Relaxed structures: Ta2WCN2

Films of Ta2WCN2 with (010) faces were cut to different thicknesses. Each has the bulk's composition, and bare surfaces. Indices refer to the conventional cell of the ordered crystal (Amm2). On the hexagonal axes of the simpler crystal in which C and N aren't told apart, (010) is of the type {10-10}. The in-plane lattice was held at the bulk's, and all atoms relaxed.

Ta2WCN2 (Amm2), relaxed in PBEsol:
{"group": "Amm2", "cell": {"a": 2.852, "b": 8.775, "c": 5.055}, "sites": [["C", "2a", 0, 0, 0.994], ["N", "4d", 0, 0.1652, 0.5017], ["Ta", "4e", 0.5, 0.1666, 0.1672], ["W", "2b", 0.5, 0, 0.6682]]}

The (010) surface of Ta2WCN2 (Amm2), 4.4 Å film, relaxed in PBEsol:
6
Lattice="2.8521 0 0 0 5.0551 0 0 0 15.9237" pbc="T T F"
N 0 0.068 6.64
Ta 1.426 1.582 6.589
C 0 2.579 7.962
W 1.426 4.232 7.962
N 0 0.068 9.284
Ta 1.426 1.582 9.334

The (010) surface of Ta2WCN2 (Amm2), 8.8 Å film, relaxed in PBEsol:
12
Lattice="2.8521 0 0 0 5.0551 0 0 0 20.311" pbc="T T F"
Ta 1.426 1.579 6.585
N 0 0.072 6.661
C 0 2.574 7.93
W 1.426 4.216 7.943
Ta 1.426 1.681 9.425
N 0 5.043 9.431
N 0 2.516 10.88
Ta 1.426 4.208 10.886
C 0 0.046 12.381
W 1.426 1.689 12.368
N 0 2.6 13.65
Ta 1.426 4.106 13.726

The (010) surface of Ta2WCN2 (Amm2), 13.2 Å film, relaxed in PBEsol:
18
Lattice="2.8521 0 0 0 5.0551 0 0 0 24.6983" pbc="T T F"
Ta 1.426 1.579 6.587
N 0 0.072 6.666
C 0 2.57 7.93
W 1.426 4.214 7.945
Ta 1.426 1.682 9.423
N 0 5.045 9.43
N 0 2.518 10.896
Ta 1.426 4.209 10.885
C 0 0.037 12.349
W 1.426 1.68 12.349
N 0 2.518 13.802
Ta 1.426 4.209 13.814
Ta 1.426 1.682 15.275
N 0 5.045 15.268
C 0 2.57 16.768
W 1.426 4.214 16.753
N 0 0.072 18.033
Ta 1.426 1.579 18.112

The (010) surface of Ta2WCN2 (Amm2), 17.5 Å film, relaxed in PBEsol:
24
Lattice="2.8521 0 0 0 5.0551 0 0 0 29.0856" pbc="T T F"
Ta 1.426 1.577 6.588
N 0 0.07 6.668
C 0 2.569 7.93
W 1.426 4.212 7.947
Ta 1.426 1.681 9.424
N 0 5.046 9.432
N 0 2.517 10.898
Ta 1.426 4.209 10.884
C 0 0.035 12.349
W 1.426 1.68 12.35
N 0 2.521 13.801
Ta 1.426 4.212 13.811
Ta 1.426 1.684 15.275
N 0 5.049 15.284
C 0 2.563 16.737
W 1.426 4.208 16.735
Ta 1.426 1.681 18.201
N 0 5.044 18.187
N 0 2.519 19.654
Ta 1.426 4.209 19.662
W 1.426 1.685 21.139
C 0 0.042 21.156
N 0 2.597 22.418
Ta 1.426 4.105 22.498
